Relaxed structures: Sr2GeO4

In Sr2GeO4, one Sr atom in 8 (8-fold site) was replaced by Rb, In or Bi. All runs used one cell of 28 atoms, in which the atoms and the lattice relaxed.

Rb substituting for Sr (8-fold site) in Sr2GeO4 (P21/c), 1 in 8, spin-polarized, relaxed in HSE06:
28
Lattice="5.8958 0.0707 -0.0543 0.0876 7.3055 0.0376 0.7232 0.063 10.1371" pbc="T T T"
Sr 1.445 1.175 0.702
O 3.942 1.349 0.772
O 1.29 3.584 0.895
Ge 1.692 5.268 0.873
O 0.211 6.111 1.366
Sr 4.807 3.681 1.967
O 3.026 5.54 2.006
Sr 4.612 7.323 2.849
O 0.48 1.633 3.063
O 3.194 2.583 3.774
Ge 1.775 1.644 4.226
O 5.459 5.147 4.239
Sr 2.024 4.845 4.253
O 2.409 7.255 4.5
O 4.26 0.21 5.418
O 1.239 2.237 5.777
Ge 4.922 5.838 5.77
Sr 4.675 2.584 5.883
O 3.538 4.901 6.244
O 6.164 5.958 6.966
Sr 2.096 0.133 7.25
O 3.838 1.686 8.134
Rb 1.913 3.769 8.136
O 6.523 1.288 8.856
Ge 5.047 2.132 9.324
Sr 5.29 6.249 9.374
O 2.816 6.183 9.509
O 5.206 3.843 9.56

Rb substituting for Sr (8-fold site) in Sr2GeO4 (P21/c), 1 in 8, spin-polarized, relaxed in PBEsol:
28
Lattice="5.8617 0.0709 -0.0387 0.088 7.2568 0.033 0.7452 0.0564 10.057" pbc="T T T"
Sr 1.437 1.139 0.693
O 3.924 1.312 0.785
O 1.296 3.528 0.898
Ge 1.694 5.223 0.86
O 0.208 6.073 1.37
Sr 4.793 3.66 1.972
O 3.04 5.511 1.99
Sr 4.577 7.284 2.856
O 0.455 1.646 3.03
O 3.213 2.559 3.728
Ge 1.771 1.634 4.189
Sr 2.013 4.796 4.215
O 5.422 5.073 4.198
O 2.373 7.186 4.448
O 4.27 0.224 5.41
O 1.259 2.257 5.749
Ge 4.906 5.789 5.738
Sr 4.668 2.583 5.832
O 3.494 4.87 6.212
O 6.166 5.888 6.936
Sr 2.124 0.115 7.169
O 3.823 1.68 8.064
Rb 1.915 3.732 8.083
O 6.525 1.267 8.779
Ge 5.044 2.123 9.258
Sr 5.29 6.232 9.331
O 2.821 6.152 9.408
O 5.207 3.841 9.516

Rb substituting for Sr (8-fold site) in Sr2GeO4 (P21/c), 1 in 8, spin-polarized, relaxed in r2SCAN:
28
Lattice="5.8844 0.0719 -0.046 0.0891 7.2879 0.0288 0.736 0.0509 10.1102" pbc="T T T"
Sr 1.447 1.152 0.698
O 3.959 1.336 0.773
O 1.305 3.562 0.907
Ge 1.692 5.252 0.866
O 0.213 6.093 1.378
Sr 4.802 3.676 1.971
O 3.035 5.546 1.986
Sr 4.591 7.321 2.86
O 0.465 1.656 3.066
O 3.214 2.551 3.741
Ge 1.779 1.64 4.212
Sr 2.005 4.811 4.234
O 5.414 5.095 4.222
O 2.375 7.225 4.471
O 4.284 0.214 5.43
O 1.277 2.265 5.765
Ge 4.912 5.813 5.756
Sr 4.687 2.595 5.869
O 3.507 4.909 6.244
O 6.176 5.903 6.936
Sr 2.127 0.1 7.206
O 3.839 1.658 8.122
Rb 1.923 3.739 8.124
O 6.533 1.274 8.816
Ge 5.059 2.12 9.297
Sr 5.298 6.245 9.358
O 5.209 3.834 9.529
O 2.806 6.16 9.468

In substituting for Sr (8-fold site) in Sr2GeO4 (P21/c), 1 in 8, spin-polarized, relaxed in HSE06:
28
Lattice="5.8879 0.0344 -0.0092 0.0427 7.2245 0.0631 0.8006 0.0901 9.9578" pbc="T T T"
O 1.365 3.534 0.44
Sr 1.36 1.135 0.612
O 3.844 1.147 0.714
Ge 1.682 5.192 0.886
O 0.182 5.963 1.394
Sr 4.744 3.629 2.07
O 2.951 5.374 2.064
O 0.433 1.788 2.888
Sr 4.501 7.227 3.015
O 3.241 2.401 3.613
Ge 1.733 1.583 4.056
O 5.306 4.931 4.339
O 2.064 7.123 4.409
Sr 1.961 4.755 4.462
O 4.571 0.21 5.578
O 1.333 2.386 5.573
Sr 4.797 2.568 5.732
Ge 5.03 5.772 5.876
O 3.602 4.882 6.487
Sr 2.138 0.258 6.925
O 6.412 5.619 6.933
O 3.668 2.038 8.045
In 2.406 3.934 8.141
O 6.42 1.248 8.596
Ge 5.031 2.14 9.196
O 2.862 6.079 9.286
Sr 5.41 6.153 9.264
O 5.193 3.815 9.569

In substituting for Sr (8-fold site) in Sr2GeO4 (P21/c), 1 in 8, spin-polarized, relaxed in PBEsol (doubtful):
28
Lattice="5.8189 0.0407 -0.0305 0.0502 7.1775 0.0958 0.7548 0.1366 9.8206" pbc="T T T"
O 1.285 3.535 0.328
Sr 1.383 1.152 0.627
O 3.919 1.205 0.715
Ge 1.666 5.187 0.801
O 0.162 5.922 1.429
Sr 4.733 3.642 2.029
O 2.936 5.353 2.016
O 0.441 1.811 2.902
Sr 4.5 7.19 3.019
O 3.258 2.391 3.576
Ge 1.752 1.581 4.061
Sr 1.951 4.717 4.304
O 5.25 4.876 4.279
O 2.082 7.057 4.418
O 4.583 0.204 5.558
O 1.382 2.409 5.601
Sr 4.734 2.547 5.686
Ge 4.934 5.672 5.847
O 3.439 4.834 6.389
Sr 2.15 0.121 6.865
O 6.314 5.451 6.954
In 1.953 3.631 7.833
O 3.556 1.996 7.922
O 6.396 1.586 8.345
Ge 4.916 2.297 9.047
Sr 5.264 6.268 9.187
O 2.779 6.36 9.222
O 5.022 3.972 9.443

In substituting for Sr (8-fold site) in Sr2GeO4 (P21/c), 1 in 8, spin-polarized, relaxed in r2SCAN:
28
Lattice="5.8481 0.0334 -0.0297 0.0411 7.2217 0.0682 0.7605 0.0975 9.9111" pbc="T T T"
O 1.326 3.536 0.435
Sr 1.35 1.134 0.602
O 3.861 1.177 0.716
Ge 1.656 5.201 0.857
O 0.164 5.966 1.412
Sr 4.725 3.632 2.03
O 2.946 5.397 2.015
O 0.432 1.809 2.895
Sr 4.484 7.232 3.009
O 3.244 2.397 3.592
Ge 1.738 1.584 4.051
O 5.237 4.916 4.302
Sr 1.95 4.74 4.391
O 2.051 7.111 4.388
O 4.564 0.202 5.583
O 1.362 2.394 5.577
Sr 4.767 2.566 5.731
Ge 4.975 5.742 5.852
O 3.527 4.879 6.459
Sr 2.114 0.218 6.899
O 6.365 5.548 6.903
O 3.567 2.013 8.014
In 2.24 3.893 8.042
O 6.336 1.294 8.488
Ge 4.951 2.173 9.13
O 2.757 6.138 9.228
Sr 5.302 6.191 9.215
O 5.102 3.854 9.479

Bi substituting for Sr (8-fold site) in Sr2GeO4 (P21/c), 1 in 8, spin-polarized, relaxed in HSE06:
28
Lattice="5.917 0.0296 0.0427 0.0369 7.284 0.0456 0.8922 0.0655 10.0187" pbc="T T T"
O 1.72 3.647 0.311
Sr 1.475 1.245 0.621
O 3.97 1.407 0.86
Ge 1.752 5.316 0.895
O 6.067 5.866 1.44
Sr 4.723 3.607 2.139
O 2.973 5.389 2.149
O 0.475 1.81 2.884
Sr 4.552 7.272 3.058
O 3.241 2.4 3.708
Ge 1.715 1.592 4.122
O 5.312 4.954 4.349
Sr 1.925 4.806 4.438
O 2.036 7.191 4.468
O 4.607 0.178 5.607
O 1.262 2.414 5.613
Sr 4.737 2.569 5.808
Ge 4.989 5.779 5.882
O 3.537 4.944 6.464
Sr 2.237 0.148 7.016
O 6.367 5.564 6.958
O 3.873 1.96 8.155
Bi 1.929 3.882 8.172
O 6.572 1.024 8.774
Ge 5.23 2.054 9.256
O 5.839 3.704 9.405
Sr 5.516 6.15 9.377
O 3.134 6.464 9.613

Bi substituting for Sr (8-fold site) in Sr2GeO4 (P21/c), 1 in 8, spin-polarized, relaxed in PBEsol:
28
Lattice="5.8304 0.042 0.0281 0.0516 7.2401 0.0716 0.8549 0.1033 9.949" pbc="T T T"
O 1.573 3.558 0.45
Sr 1.4 1.179 0.653
O 3.893 1.351 0.846
Ge 1.731 5.272 0.858
O 0.179 5.906 1.441
Sr 4.719 3.614 2.077
O 3.017 5.414 2.061
O 0.435 1.806 2.908
Sr 4.505 7.252 3.07
O 3.243 2.426 3.655
Ge 1.731 1.585 4.096
Sr 1.951 4.768 4.343
O 5.275 4.94 4.326
O 2.084 7.124 4.425
O 4.548 0.211 5.624
O 1.322 2.391 5.624
Sr 4.703 2.58 5.757
Ge 4.933 5.75 5.879
O 3.459 4.879 6.394
Sr 2.184 0.169 6.972
O 6.309 5.562 6.986
O 3.686 2.057 8.089
Bi 1.886 3.84 8.074
O 6.428 1.131 8.654
Ge 5.076 2.147 9.19
O 5.628 3.81 9.403
Sr 5.412 6.224 9.376
O 3.01 6.451 9.451

Bi substituting for Sr (8-fold site) in Sr2GeO4 (P21/c), 1 in 8, spin-polarized, relaxed in r2SCAN:
28
Lattice="5.8686 0.0415 0.0282 0.051 7.2728 0.0722 0.8605 0.1039 10.0063" pbc="T T T"
O 1.616 3.608 0.429
Sr 1.421 1.205 0.651
O 3.936 1.371 0.845
Ge 1.745 5.307 0.88
O 0.185 5.911 1.445
Sr 4.735 3.63 2.096
O 3.018 5.439 2.083
O 0.449 1.827 2.928
Sr 4.532 7.286 3.087
O 3.242 2.425 3.677
Ge 1.733 1.595 4.116
Sr 1.946 4.794 4.387
O 5.28 4.97 4.356
O 2.077 7.174 4.444
O 1.318 2.395 5.631
O 4.577 0.198 5.655
Sr 4.723 2.59 5.797
Ge 4.956 5.776 5.905
O 3.496 4.921 6.446
Sr 2.201 0.172 7.012
O 6.337 5.566 6.983
Bi 1.895 3.881 8.141
O 3.742 2.045 8.157
O 6.463 1.121 8.708
Ge 5.124 2.137 9.243
O 5.691 3.794 9.432
Sr 5.445 6.236 9.415
O 3.037 6.481 9.542
